Relaxed structures: Sr2Au4AgZn3

One point defect at a time was put into Sr2Au4AgZn3: Zn vacancy (4-fold site); Au vacancy (site 3 of 3). The perfect cell has 30 atoms. Its lattice was held, and the atoms relaxed.

Sr2Au4AgZn3 (P-4m2), relaxed in r2SCAN:
{"group": "P-4m2", "cell": {"a": 4.641, "c": 10.118}, "sites": [["Ag", "1a", 0, 0, 0], ["Au", "1c", 0.5, 0.5, 0.5], ["Au", "1d", 0, 0, 0.5], ["Au", "2g", 0, 0.5, 0.1387], ["Sr", "2g", 0, 0.5, 0.7462], ["Zn", "1b", 0.5, 0.5, 0], ["Zn", "2g", 0, 0.5, 0.3874]]}

Sr2Au4AgZn3 (P-4m2), relaxed in PBEsol:
{"group": "P-4m2", "cell": {"a": 4.573, "c": 10.156}, "sites": [["Ag", "1a", 0, 0, 0], ["Au", "1c", 0.5, 0.5, 0.5], ["Au", "1d", 0, 0, 0.5], ["Au", "2g", 0, 0.5, 0.1392], ["Sr", "2g", 0, 0.5, 0.7462], ["Zn", "1b", 0.5, 0.5, 0], ["Zn", "2g", 0, 0.5, 0.3851]]}

A neutral Zn vacancy (4-fold site) in Sr2Au4AgZn3 (P-4m2), 30-atom cell, relaxed in r2SCAN:
{"group": "C222", "cell": {"a": 6.564, "b": 19.692, "c": 10.118}, "sites": [["Ag", "2a", 0, 0, 0], ["Ag", "4g", 0, 0.3288, 0], ["Au", "2c", 0, 0.5, 0.5], ["Au", "2d", 0, 0, 0.5], ["Au", "4h", 0, 0.1618, 0.5], ["Au", "4h", 0, 0.3378, 0.5], ["Au", "4k", 0.25, 0.25, 0.1519], ["Au", "8l", 0.2304, 0.0919, 0.8636], ["Sr", "4k", 0.25, 0.25, 0.7381], ["Sr", "8l", 0.2426, 0.418, 0.2445], ["Zn", "4g", 0, 0.1761, 0], ["Zn", "4k", 0.25, 0.25, 0.4005], ["Zn", "8l", 0.2499, 0.4194, 0.617]]}

A neutral Zn vacancy (4-fold site) in Sr2Au4AgZn3 (P-4m2), 30-atom cell, relaxed in PBEsol:
{"group": "C222", "cell": {"a": 6.467, "b": 19.4, "c": 10.156}, "sites": [["Ag", "2a", 0, 0, 0], ["Ag", "4g", 0, 0.3245, 0], ["Au", "2c", 0, 0.5, 0.5], ["Au", "2d", 0, 0, 0.5], ["Au", "4h", 0, 0.1584, 0.5], ["Au", "4h", 0, 0.3412, 0.5], ["Au", "4k", 0.25, 0.25, 0.1597], ["Au", "8l", 0.2347, 0.0922, 0.8686], ["Sr", "4k", 0.25, 0.25, 0.7356], ["Sr", "8l", 0.2431, 0.4176, 0.2417], ["Zn", "4g", 0, 0.1782, 0], ["Zn", "4k", 0.25, 0.25, 0.4063], ["Zn", "8l", 0.2499, 0.0791, 0.6249]]}

A neutral Au vacancy (site 3 of 3) in Sr2Au4AgZn3 (P-4m2), 30-atom cell, relaxed in r2SCAN:
29
Lattice="-4.6414 -4.6414 0 0 0 -10.1179 9.2827 -4.6414 0" pbc="T T T"
Zn 2.321 -2.321 -10.105
Au -2.474 -4.633 -8.832
Au 2.474 -4.65 -8.832
Au 6.962 -4.641 -8.848
Sr 4.684 -2.412 -7.555
Sr -0.043 -2.23 -7.555
Sr 4.641 -6.962 -7.54
Zn 2.342 -4.656 -6.258
Zn -2.342 -4.626 -6.258
Zn 6.962 -4.641 -6.199
Au 0 -4.641 -5.085
Au 2.321 -2.321 -5.082
Au 4.654 -9.052 -4.928
Au 6.779 -6.982 -4.916
Au 2.504 -6.942 -4.916
Au 4.629 -4.872 -4.928
Zn 4.707 -2.424 -3.924
Zn -0.066 -2.217 -3.924
Zn 4.641 -6.962 -3.202
Sr -2.18 -4.735 -2.572
Sr 6.962 -4.641 -2.574
Sr 2.18 -4.548 -2.572
Au 4.637 -2.567 -1.279
Au 0.004 -2.075 -1.279
Ag 4.648 -8.428 -0.468
Ag 4.635 -5.496 -0.468
Zn 2.303 -6.959 -0.004
Ag 0 -4.641 -0.024
Zn -2.303 -2.324 -0.004

A neutral Au vacancy (site 3 of 3) in Sr2Au4AgZn3 (P-4m2), 30-atom cell, relaxed in PBEsol:
29
Lattice="-4.5725 -4.5725 0 0 0 -10.1563 9.145 -4.5725 0" pbc="T T T"
Zn 2.286 -2.286 -10.151
Au -2.442 -4.567 -8.866
Au 2.442 -4.578 -8.866
Au 6.859 -4.573 -8.887
Sr 4.573 -6.859 -7.591
Sr 4.619 -2.36 -7.591
Sr -0.047 -2.212 -7.591
Zn -2.315 -4.555 -6.305
Zn 2.315 -4.59 -6.305
Zn 6.859 -4.573 -6.249
Au 0 -4.573 -5.094
Au 2.286 -2.286 -5.099
Au 4.581 -8.896 -4.931
Au 6.661 -6.877 -4.926
Au 2.484 -6.84 -4.926
Au 4.564 -4.821 -4.931
Zn 4.641 -2.395 -3.917
Zn -0.069 -2.178 -3.917
Zn 4.573 -6.859 -3.119
Sr -2.139 -4.665 -2.58
Sr 6.859 -4.573 -2.583
Sr 2.139 -4.48 -2.58
Au 4.566 -2.556 -1.284
Au 0.007 -2.016 -1.284
Ag 4.574 -8.314 -0.476
Ag 4.571 -5.404 -0.476
Zn 2.275 -6.848 -0.026
Ag 0 -4.573 -0.045
Zn -2.275 -2.297 -0.026
